Ti4MoCAs4 (P3m1)

Ti4MoCAs4 was built from W4MoCN4 (P3m1; itself made from WN by substitution) by replacing N by As, then replacing W by Ti.

Structure relaxed by PBEsol in the program GPAW. Relaxed separately: the machine-learned potential PET-OMat-S and PBE (VASP).

Computing times, on virtual CPUs of a shared server
Method | k-points | One run
PBEsol (GPAW) | 12×12×2 | 6.1 min on 8 CPUs
PBE (VASP) | 12×12×2 | not given
PET-OMat-S | n/a | under 1 s on 1 CPU
One run is the wall time to compute the 10-atom cell from scratch, at fixed geometry with those k-points, plus any analysis of its bands, orbitals and charges, which differs between methods.

The density of states is a broadened average over interpolated bands, and can be 20% or more from the value at the Fermi level itself. The formation energy's elemental references include diamond-cubic C. The spins were started parallel, and another order may lie lower.

Property | PBEsol | PET-OMat-S | PBE
Formation energy (eV/atom) | −0.578 | −0.539 | n/a
Spin moment per atom (μB) | 0.08 | n/a | 0.19
Volume per atom (Å³) | 14.93 | 15.51 | n/a
Bulk modulus (GPa) | n/a | 135 | n/a
Density of states at E_F (states/eV per atom) | 0.94 | n/a | 0.85

It has no band gap in PBEsol, and the states at the Fermi level are mainly Ti d.

At 0 K, PET-OMat-S finds no imaginary vibration in a supercell of 40 atoms.

The crystal is trigonal (P3m1). Its primitive cell in fractional coordinates:
a, b, c = 3.174, 3.174, 17.112 Å; α, β, γ = 90°, 90°, 120°
C 0 0 0.605
As 0 0 0.9933
As 0 0 0.2038
As 0 0 0.4151
As 0 0 0.7824
Mo 0.3333 0.6667 0.6791
Ti 0.3333 0.6667 0.0972
Ti 0.3333 0.6667 0.3099
Ti 0.3333 0.6667 0.5254
Ti 0.3333 0.6667 0.889